Relaxed structures: Ta

Shear strain was applied to pure Ta between [110] and [001]. The strain is the decrease of the right angle between them, in hundredths of a radian. Only the atoms relaxed in the strained cells.

Ta (Im-3m), +1.12% shear strain between [110] and [001], relaxed in PBE (ABINIT):
{"group": "C2/m", "cell": {"a": 3.319, "b": 4.694, "c": 2.859, "beta": 124.84}, "sites": [["Ta", "2a", 0, 0, 0]]}

Ta (Im-3m), +2.25% shear strain between [110] and [001], relaxed in PBE (ABINIT):
{"group": "C2/m", "cell": {"a": 3.319, "b": 4.694, "c": 2.844, "beta": 124.4}, "sites": [["Ta", "2a", 0, 0, 0]]}

Ta (Im-3m), +3.38% shear strain between [110] and [001], relaxed in PBE (ABINIT):
{"group": "C2/m", "cell": {"a": 3.32, "b": 4.694, "c": 2.829, "beta": 123.97}, "sites": [["Ta", "2a", 0, 0, 0]]}
